Monoclinic SrLaAgS3 from first principles

SrLaAgS3 was modelled from SrLaAgSe3 (C2/m) by replacing Se by S.

How was it computed?
We optimised the atoms and lattice with plane-wave r2SCAN in our DFT code, keeping the symmetry. We then ran the hybrid HSE06 (VASP) on the result. For comparison we relaxed it with PBEsol (our DFT code).

Computing times, on virtual CPUs of a shared AMD EPYC server
Method | k-points | One run
r2SCAN (our DFT code) | 6×3×6 | 2 min on 1 CPU
PBEsol (our DFT code) | 6×3×6 | 66 s on 1 CPU
MS-B86bl (VASP) | 6×3×6 | not given
r2SCAN+D3(BJ) (our DFT code) | 6×3×6 | 66 s on 1 CPU
HSE06 (VASP) | 3×2×3 | not given
DD-RSH-CAM+SOC (our DFT code) | 3×2×3 | 3.8 min on 4 CPUs
One run is the wall time to compute the 12-atom cell from scratch, at fixed geometry with those k-points, plus any analysis of its bands, orbitals and charges, which differs between methods. One run of DD-RSH-CAM+SOC (our DFT code) leaves out the run for its permittivity.

The formation energy's elemental references include the S8 molecule.

Where are the atoms?
The crystal is monoclinic (C2/m). Its primitive cell in POSCAR format:
SrLaAgS3
1.0
0 4.1026 0
-2.0585 0 8.1777
9.0152 -2.0513 -0.0455
S Sr Ag La
6 2 2 2
Direct
0 0 0
0.5 0.5 0
0.1712 0.3518 0.3425
0.8288 0.6482 0.6575
0.176 0.8338 0.3521
0.824 0.1662 0.6479
0.371 0.9306 0.7421
0.629 0.0694 0.2579
0.0211 0.7103 0.0422
0.9789 0.2897 0.9578
0.3361 0.4082 0.6722
0.6639 0.5918 0.3278

Sr has 7 S at 3.05 to 3.41 Å; La has 6 S at 2.86 to 2.91 Å; Ag has 4 S at 2.56 to 2.73 Å.

What is known of its stability?
At 0 K, r2SCAN finds no imaginary vibration at the zone centre.

What does the calculation predict?
Property | r2SCAN | HSE06 | PBEsol
Band gap (eV) | 1.37 | 1.94 | 0.90
Formation energy (eV/atom) | −1.902 | n/a | −1.665
Volume per atom (Å³) | 25.17 | n/a | 24.10
Mean static permittivity | 16.4 | n/a | n/a
Bulk modulus (GPa) | n/a | n/a | 57
Harmonic-mean electron mass (m_e) | 0.486 | n/a | 0.447

In r2SCAN the gap is nearly direct; the valence edge is mainly S p and Ag d.